Relaxed structures: WO3

The amount of Nb in WO3 was varied, by putting it in place of one W atom in cells of 36 and 24 atoms. In each cell the atoms and the lattice relaxed.

Nb substituting for W in WO3 (P6/mmm), 11.1% Nb, relaxed in r2SCAN (VASP):
{"group": "C2/m", "cell": {"a": 10.649, "b": 12.896, "c": 8.338, "beta": 106.8}, "sites": [["Nb", "2b", 0, 0.5, 0], ["O", "2c", 0, 0, 0.5], ["O", "4e", 0.25, 0.25, 0], ["O", "4g", 0, 0.212, 0], ["O", "4i", 0.1697, 0.5, 0.1713], ["O", "8j", 0.0609, 0.3898, 0.8779], ["O", "8j", 0.0838, 0.2493, 0.3329], ["O", "8j", 0.1066, 0.1067, 0.7838], ["O", "8j", 0.1661, 0.2841, 0.666], ["O", "8j", 0.2258, 0.1075, 0.5454], ["W", "4f", 0.25, 0.25, 0.5], ["W", "4i", 0.1667, 0, 0.6674], ["W", "8j", 0.0829, 0.2506, 0.834]]}

Nb substituting for W in WO3 (P6/mmm), 11.1% Nb, relaxed in PBEsol (VASP):
{"group": "C2/m", "cell": {"a": 10.649, "b": 12.897, "c": 8.339, "beta": 106.83}, "sites": [["Nb", "2c", 0, 0, 0.5], ["O", "2b", 0, 0.5, 0], ["O", "4f", 0.25, 0.25, 0.5], ["O", "4h", 0, 0.2877, 0.5], ["O", "4i", 0.1697, 0, 0.671], ["O", "8j", 0.0605, 0.1103, 0.3785], ["O", "8j", 0.0839, 0.2506, 0.8329], ["O", "8j", 0.1067, 0.3931, 0.2834], ["O", "8j", 0.1661, 0.2161, 0.166], ["O", "8j", 0.2257, 0.3924, 0.0458], ["W", "4e", 0.25, 0.25, 0], ["W", "4i", 0.1669, 0.5, 0.167], ["W", "8j", 0.0829, 0.2497, 0.334]]}

Nb substituting for W in WO3 (P6/mmm), 16.7% Nb, relaxed in r2SCAN (VASP):
{"group": "Cmmm", "cell": {"a": 7.417, "b": 12.92, "c": 7.665}, "sites": [["Nb", "2b", 0, 0.5, 0], ["O", "4i", 0, 0.2146, 0], ["O", "4j", 0, 0.2146, 0.5], ["O", "4l", 0, 0.5, 0.2559], ["O", "8m", 0.25, 0.25, 0.2517], ["O", "8p", 0.1831, 0.3904, 0], ["O", "8q", 0.1786, 0.392, 0.5], ["W", "2c", 0, 0.5, 0.5], ["W", "4e", 0.25, 0.25, 0], ["W", "4f", 0.25, 0.25, 0.5]]}

Nb substituting for W in WO3 (P6/mmm), 16.7% Nb, relaxed in PBEsol (VASP):
{"group": "Cmmm", "cell": {"a": 7.418, "b": 12.921, "c": 7.662}, "sites": [["Nb", "2b", 0, 0.5, 0], ["O", "4i", 0, 0.2148, 0], ["O", "4j", 0, 0.2149, 0.5], ["O", "4l", 0, 0.5, 0.2556], ["O", "8m", 0.25, 0.25, 0.2515], ["O", "8p", 0.1823, 0.3904, 0], ["O", "8q", 0.178, 0.3918, 0.5], ["W", "2c", 0, 0.5, 0.5], ["W", "4e", 0.25, 0.25, 0], ["W", "4f", 0.25, 0.25, 0.5]]}
